Relaxed structures: Al4P2AsSb

A uniaxial stress strained Al4P2AsSb along [110]. Positive strain is tensile. The atoms and the rest of the lattice relaxed, so that the only stress is the imposed one.

Al4P2AsSb (P-42m), -1.2% uniaxial strain along [110], relaxed in PBE (VASP):
{"group": "Cmm2", "cell": {"a": 8.017, "b": 8.118, "c": 5.778}, "sites": [["Al", "4d", 0.2413, 0.5, 0.2693], ["Al", "4e", 0, 0.2591, 0.7325], ["As", "2b", 0, 0.5, 0.9995], ["P", "4c", 0.25, 0.25, 0.4992], ["Sb", "2a", 0, 0, 0.9985]]}

Al4P2AsSb (P-42m), -2.4% uniaxial strain along [110], relaxed in PBE (VASP):
{"group": "Cmm2", "cell": {"a": 7.92, "b": 8.121, "c": 5.809}, "sites": [["Al", "4d", 0.2414, 0.5, 0.2701], ["Al", "4e", 0, 0.2593, 0.7335], ["As", "2b", 0, 0.5, 0.9991], ["P", "4c", 0.25, 0.25, 0.4984], ["Sb", "2a", 0, 0, 0.997]]}

Al4P2AsSb (P-42m), -3.6% uniaxial strain along [110], relaxed in PBE (VASP):
{"group": "Cmm2", "cell": {"a": 7.822, "b": 8.125, "c": 5.839}, "sites": [["Al", "4d", 0.2417, 0.5, 0.271], ["Al", "4e", 0, 0.2597, 0.7345], ["As", "2b", 0, 0.5, 0.9987], ["P", "4c", 0.25, 0.25, 0.4975], ["Sb", "2a", 0, 0, 0.9953]]}

Al4P2AsSb (P-42m), -3.6% uniaxial strain along [110], other dimensions held, relaxed in PBE (VASP):
{"group": "Cmm2", "cell": {"a": 7.822, "b": 8.114, "c": 5.746}, "sites": [["Al", "4d", 0.2417, 0.5, 0.2714], ["Al", "4e", 0, 0.2599, 0.7342], ["As", "2b", 0, 0.5, 0.9988], ["P", "4c", 0.25, 0.25, 0.4974], ["Sb", "2a", 0, 0, 0.9951]]}
